Relaxed structures: TeO3

The amount of Mn in TeO3 was varied, by putting it in place of one Te atom in cells of 64, 32 and 16 atoms. In each cell the atoms and the lattice relaxed.

TeO3 (R-3c), relaxed in vdW-DF-cx+U (VASP):
{"group": "R-3c", "cell": {"a": 4.94, "c": 13.213}, "sites": [["O", "18e", 0, 0.352, 0.25], ["Te", "6b", 0, 0, 0]]}

TeO3 (R-3c), relaxed in B3PW91 (VASP):
{"group": "R-3c", "cell": {"a": 4.976, "c": 13.027}, "sites": [["O", "18e", 0, 0.3727, 0.25], ["Te", "6b", 0, 0, 0]]}

Mn substituting for Te in TeO3 (R-3c), 6.25% Mn, spin-polarized, relaxed in r2SCAN (our DFT code):
{"group": "R-3", "cell": {"a": 9.852, "c": 26.099}, "sites": [["Mn", "3b", 0, 0, 0.5], ["O", "18f", 0.0003, 0.818, 0.1251], ["O", "18f", 0.0006, 0.3198, 0.1255], ["O", "18f", 0.0011, 0.6819, 0.3752], ["O", "18f", 0.0013, 0.18, 0.3754], ["O", "18f", 0.0138, 0.8472, 0.2917], ["O", "18f", 0.0145, 0.848, 0.7917], ["O", "18f", 0.0152, 0.1617, 0.5404], ["O", "18f", 0.0177, 0.1689, 0.0419], ["Te", "3a", 0, 0, 0], ["Te", "6c", 0, 0, 0.2501], ["Te", "9d", 0, 0.5, 0.5], ["Te", "9e", 0, 0.5, 0], ["Te", "18f", 0.0034, 0.501, 0.2493]]}

Mn substituting for Te in TeO3 (R-3c), 6.25% Mn, spin-polarized, relaxed in PBEsol (our DFT code):
{"group": "R-3", "cell": {"a": 9.884, "c": 26.17}, "sites": [["Mn", "3a", 0, 0, 0], ["O", "18f", 0.0003, 0.1799, 0.625], ["O", "18f", 0.0008, 0.6777, 0.6257], ["O", "18f", 0.0016, 0.8246, 0.8755], ["O", "18f", 0.0017, 0.322, 0.8755], ["O", "18f", 0.0108, 0.1666, 0.7917], ["O", "18f", 0.0115, 0.1663, 0.2917], ["O", "18f", 0.0145, 0.8551, 0.0396], ["O", "18f", 0.0159, 0.8462, 0.5419], ["Te", "3b", 0, 0, 0.5], ["Te", "6c", 0, 0, 0.2499], ["Te", "9d", 0, 0.5, 0.5], ["Te", "9e", 0, 0.5, 0], ["Te", "18f", 0.0044, 0.5031, 0.7491]]}

Mn substituting for Te in TeO3 (R-3c), 6.25% Mn, spin-polarized, relaxed in r2SCAN+rVV10 (our DFT code):
{"group": "R-3", "cell": {"a": 9.773, "c": 26.086}, "sites": [["Mn", "3a", 0, 0, 0], ["O", "18f", 0.0003, 0.1798, 0.625], ["O", "18f", 0.0005, 0.6782, 0.6255], ["O", "18f", 0.0011, 0.3217, 0.8752], ["O", "18f", 0.0015, 0.8239, 0.8755], ["O", "18f", 0.0113, 0.1666, 0.7917], ["O", "18f", 0.0119, 0.1665, 0.2917], ["O", "18f", 0.0126, 0.8511, 0.0403], ["O", "18f", 0.0155, 0.8464, 0.5419], ["Te", "3b", 0, 0, 0.5], ["Te", "6c", 0, 0, 0.2499], ["Te", "9d", 0, 0.5, 0.5], ["Te", "9e", 0, 0.5, 0], ["Te", "18f", 0.0036, 0.5026, 0.7493]]}

Mn substituting for Te in TeO3 (R-3c), 12.5% Mn, spin-polarized, relaxed in r2SCAN (our DFT code):
{"group": "R-3", "cell": {"a": 9.821, "c": 13.029}, "sites": [["Mn", "3b", 0, 0, 0.5], ["O", "18f", 0.0005, 0.6802, 0.7505], ["O", "18f", 0.0009, 0.1801, 0.7494], ["O", "18f", 0.013, 0.8465, 0.9166], ["O", "18f", 0.0176, 0.1642, 0.4187], ["Te", "3a", 0, 0, 0], ["Te", "9d", 0, 0.5, 0.5], ["Te", "9e", 0, 0.5, 0]]}

Mn substituting for Te in TeO3 (R-3c), 12.5% Mn, spin-polarized, relaxed in PBEsol (our DFT code):
{"group": "R-3", "cell": {"a": 9.838, "c": 13.048}, "sites": [["Mn", "3b", 0, 0, 0.5], ["O", "18f", 0.0008, 0.6771, 0.7504], ["O", "18f", 0.0011, 0.177, 0.7492], ["O", "18f", 0.0095, 0.8431, 0.9165], ["O", "18f", 0.0177, 0.1621, 0.4201], ["Te", "3a", 0, 0, 0], ["Te", "9d", 0, 0.5, 0.5], ["Te", "9e", 0, 0.5, 0]]}

Mn substituting for Te in TeO3 (R-3c), 12.5% Mn, spin-polarized, relaxed in r2SCAN+rVV10 (our DFT code):
{"group": "R-3", "cell": {"a": 9.741, "c": 13.02}, "sites": [["Mn", "3b", 0, 0, 0.5], ["O", "18f", 0.0004, 0.6774, 0.7507], ["O", "18f", 0.0011, 0.1776, 0.7492], ["O", "18f", 0.0105, 0.844, 0.9166], ["O", "18f", 0.015, 0.164, 0.4188], ["Te", "3a", 0, 0, 0], ["Te", "9d", 0, 0.5, 0.5], ["Te", "9e", 0, 0.5, 0]]}

Mn substituting for Te in TeO3 (R-3c), 12.5% Mn, spin-polarized, relaxed in HSE06 (our DFT code):
{"group": "R-3", "cell": {"a": 9.881, "c": 12.994}, "sites": [["Mn", "3b", 0, 0, 0.5], ["O", "18f", 0.0006, 0.815, 0.2495], ["O", "18f", 0.0009, 0.6856, 0.7498], ["O", "18f", 0.0178, 0.8513, 0.9166], ["O", "18f", 0.0204, 0.1632, 0.4173], ["Te", "3a", 0, 0, 0], ["Te", "9d", 0, 0.5, 0.5], ["Te", "9e", 0, 0.5, 0]]}

Mn substituting for Te in TeO3 (R-3c), 25% Mn, spin-polarized, relaxed in r2SCAN (our DFT code):
{"group": "R-3", "cell": {"a": 4.857, "c": 25.917}, "sites": [["Mn", "3a", 0, 0, 0], ["O", "18f", 0.0002, 0.645, 0.1241], ["O", "18f", 0.0079, 0.6428, 0.627], ["Te", "3b", 0, 0, 0.5], ["Te", "6c", 0, 0, 0.2521]]}

Mn substituting for Te in TeO3 (R-3c), 25% Mn, spin-polarized, relaxed in PBEsol (our DFT code):
{"group": "R-3", "cell": {"a": 4.862, "c": 25.889}, "sites": [["Mn", "3b", 0, 0, 0.5], ["O", "18f", 0.0002, 0.3494, 0.6238], ["O", "18f", 0.0134, 0.3675, 0.1276], ["Te", "3a", 0, 0, 0], ["Te", "6c", 0, 0, 0.2473]]}

Mn substituting for Te in TeO3 (R-3c), 25% Mn, spin-polarized, relaxed in vdW-DF-cx+U (VASP):
{"group": "R-3", "cell": {"a": 4.855, "c": 26.163}, "sites": [["Mn", "3b", 0, 0, 0.5], ["O", "18f", 0.0003, 0.6575, 0.3758], ["O", "18f", 0.0059, 0.3462, 0.1269], ["Te", "3a", 0, 0, 0], ["Te", "6c", 0, 0, 0.2477]]}

Mn substituting for Te in TeO3 (R-3c), 25% Mn, spin-polarized, relaxed in r2SCAN+rVV10 (our DFT code):
{"group": "R-3", "cell": {"a": 4.819, "c": 25.868}, "sites": [["Mn", "3a", 0, 0, 0], ["O", "18f", 0, 0.6496, 0.1241], ["O", "18f", 0.0086, 0.6489, 0.6271], ["Te", "3b", 0, 0, 0.5], ["Te", "6c", 0, 0, 0.2523]]}

Mn substituting for Te in TeO3 (R-3c), 25% Mn, spin-polarized, relaxed in HSE06 (our DFT code):
{"group": "R-3", "cell": {"a": 4.869, "c": 25.864}, "sites": [["Mn", "3b", 0, 0, 0.5], ["O", "18f", 0.0003, 0.3617, 0.6243], ["O", "18f", 0.0044, 0.3661, 0.1269], ["Te", "3a", 0, 0, 0], ["Te", "6c", 0, 0, 0.2484]]}

Mn substituting for Te in TeO3 (R-3c), 25% Mn, spin-polarized, relaxed in B3PW91 (VASP):
{"group": "R-3", "cell": {"a": 4.88, "c": 25.931}, "sites": [["Mn", "3a", 0, 0, 0], ["O", "18f", 0.0004, 0.6384, 0.1243], ["O", "18f", 0.0046, 0.6377, 0.6269], ["Te", "3b", 0, 0, 0.5], ["Te", "6c", 0, 0, 0.2515]]}
